Relaxed structures: TaMo3S6Se2

In TaMo3S6Se2, one S atom in 18 (site 3 of 3) was replaced by P, Cl or As. All runs used one cell of 36 atoms, in which the atoms and the lattice relaxed.

P substituting for S (site 3 of 3) in TaMo3S6Se2 (P-6m2), 1 in 18, relaxed in r2SCAN+D3(BJ):
{"group": "P31m", "cell": {"a": 5.62, "c": 24.742}, "sites": [["Mo", "1a", 0, 0, 0.0015], ["Mo", "2b", "1/3", "2/3", 0.0015], ["Mo", "3c", 0, 0.3333, 0.2457], ["Mo", "3c", 0, 0.3333, 0.7547], ["P", "1a", 0, 0, 0.3077], ["S", "1a", 0, 0, 0.1845], ["S", "1a", 0, 0, 0.6929], ["S", "1a", 0, 0, 0.8165], ["S", "2b", "1/3", "2/3", 0.1842], ["S", "2b", "1/3", "2/3", 0.3071], ["S", "2b", "1/3", "2/3", 0.6929], ["S", "2b", "1/3", "2/3", 0.8165], ["S", "3c", 0, 0.3333, 0.0633], ["S", "3c", 0, 0.3333, 0.9397], ["Se", "3c", 0, 0.3316, 0.4281], ["Se", "3c", 0, 0.3338, 0.5681], ["Ta", "1a", 0, 0, 0.4984], ["Ta", "2b", "1/3", "2/3", 0.4978]]}

P substituting for S (site 3 of 3) in TaMo3S6Se2 (P-6m2), 1 in 18, relaxed in rVV10:
{"group": "P31m", "cell": {"a": 5.701, "c": 24.969}, "sites": [["Mo", "1a", 0, 0, 0.0012], ["Mo", "2b", "1/3", "2/3", 0.0012], ["Mo", "3c", 0, 0.6667, 0.7553], ["Mo", "3c", 0, 0.6669, 0.2449], ["P", "1a", 0, 0, 0.3073], ["S", "1a", 0, 0, 0.1833], ["S", "1a", 0, 0, 0.6932], ["S", "1a", 0, 0, 0.8175], ["S", "2b", "1/3", "2/3", 0.1831], ["S", "2b", "1/3", "2/3", 0.3067], ["S", "2b", "1/3", "2/3", 0.6932], ["S", "2b", "1/3", "2/3", 0.8175], ["S", "3c", 0, 0.6667, 0.9391], ["S", "3c", 0, 0.6667, 0.0634], ["Se", "3c", 0, 0.6661, 0.5694], ["Se", "3c", 0, 0.6683, 0.4276], ["Ta", "1a", 0, 0, 0.4988], ["Ta", "2b", "1/3", "2/3", 0.4981]]}

Cl substituting for S (site 3 of 3) in TaMo3S6Se2 (P-6m2), 1 in 18, relaxed in r2SCAN+D3(BJ):
{"group": "P31m", "cell": {"a": 5.622, "c": 24.819}, "sites": [["Cl", "1a", 0, 0, 0.3109], ["Mo", "1a", 0, 0, 0.0002], ["Mo", "2b", "1/3", "2/3", 0.0002], ["Mo", "3c", 0, 0.6569, 0.246], ["Mo", "3c", 0, 0.6667, 0.754], ["S", "1a", 0, 0, 0.187], ["S", "1a", 0, 0, 0.6923], ["S", "1a", 0, 0, 0.8156], ["S", "2b", "1/3", "2/3", 0.1839], ["S", "2b", "1/3", "2/3", 0.3077], ["S", "2b", "1/3", "2/3", 0.6923], ["S", "2b", "1/3", "2/3", 0.8156], ["S", "3c", 0, 0.6666, 0.9385], ["S", "3c", 0, 0.6668, 0.0618], ["Se", "3c", 0, 0.6662, 0.4296], ["Se", "3c", 0, 0.6668, 0.5689], ["Ta", "1a", 0, 0, 0.4992], ["Ta", "2b", "1/3", "2/3", 0.4993]]}

Cl substituting for S (site 3 of 3) in TaMo3S6Se2 (P-6m2), 1 in 18, relaxed in rVV10:
{"group": "P31m", "cell": {"a": 5.701, "c": 25.034}, "sites": [["Cl", "1a", 0, 0, 0.3112], ["Mo", "1a", 0, 0, 0.0001], ["Mo", "2b", "1/3", "2/3", 0.0002], ["Mo", "3c", 0, 0.6558, 0.2451], ["Mo", "3c", 0, 0.6667, 0.7548], ["S", "1a", 0, 0, 0.186], ["S", "1a", 0, 0, 0.6927], ["S", "1a", 0, 0, 0.8168], ["S", "2b", "1/3", "2/3", 0.1825], ["S", "2b", "1/3", "2/3", 0.3074], ["S", "2b", "1/3", "2/3", 0.6927], ["S", "2b", "1/3", "2/3", 0.8168], ["S", "3c", 0, 0.6666, 0.9381], ["S", "3c", 0, 0.6669, 0.0621], ["Se", "3c", 0, 0.6662, 0.4288], ["Se", "3c", 0, 0.6668, 0.5699], ["Ta", "1a", 0, 0, 0.4992], ["Ta", "2b", "1/3", "2/3", 0.4994]]}

As substituting for S (site 3 of 3) in TaMo3S6Se2 (P-6m2), 1 in 18, relaxed in r2SCAN+D3(BJ):
{"group": "P31m", "cell": {"a": 5.627, "c": 24.785}, "sites": [["As", "1a", 0, 0, 0.6882], ["Mo", "1a", 0, 0, 0.9987], ["Mo", "2b", "1/3", "2/3", 0.9987], ["Mo", "3c", 0, 0.3333, 0.245], ["Mo", "3c", 0, 0.3373, 0.7561], ["S", "1a", 0, 0, 0.1833], ["S", "1a", 0, 0, 0.3066], ["S", "1a", 0, 0, 0.8155], ["S", "2b", "1/3", "2/3", 0.1833], ["S", "2b", "1/3", "2/3", 0.3066], ["S", "2b", "1/3", "2/3", 0.6946], ["S", "2b", "1/3", "2/3", 0.8176], ["S", "3c", 0, 0.3332, 0.9371], ["S", "3c", 0, 0.3334, 0.0604], ["Se", "3c", 0, 0.332, 0.5709], ["Se", "3c", 0, 0.3336, 0.4313], ["Ta", "1a", 0, 0, 0.501], ["Ta", "2b", "1/3", "2/3", 0.5014]]}

As substituting for S (site 3 of 3) in TaMo3S6Se2 (P-6m2), 1 in 18, relaxed in rVV10:
{"group": "P31m", "cell": {"a": 5.706, "c": 25.034}, "sites": [["As", "1a", 0, 0, 0.6881], ["Mo", "1a", 0, 0, 0.9992], ["Mo", "2b", "1/3", "2/3", 0.9991], ["Mo", "3c", 0, 0.3333, 0.2443], ["Mo", "3c", 0, 0.3374, 0.757], ["S", "1a", 0, 0, 0.1823], ["S", "1a", 0, 0, 0.3062], ["S", "1a", 0, 0, 0.8166], ["S", "2b", "1/3", "2/3", 0.1823], ["S", "2b", "1/3", "2/3", 0.3062], ["S", "2b", "1/3", "2/3", 0.6951], ["S", "2b", "1/3", "2/3", 0.8189], ["S", "3c", 0, 0.3331, 0.9372], ["S", "3c", 0, 0.3334, 0.0611], ["Se", "3c", 0, 0.3324, 0.5712], ["Se", "3c", 0, 0.3336, 0.4299], ["Ta", "1a", 0, 0, 0.5005], ["Ta", "2b", "1/3", "2/3", 0.5009]]}
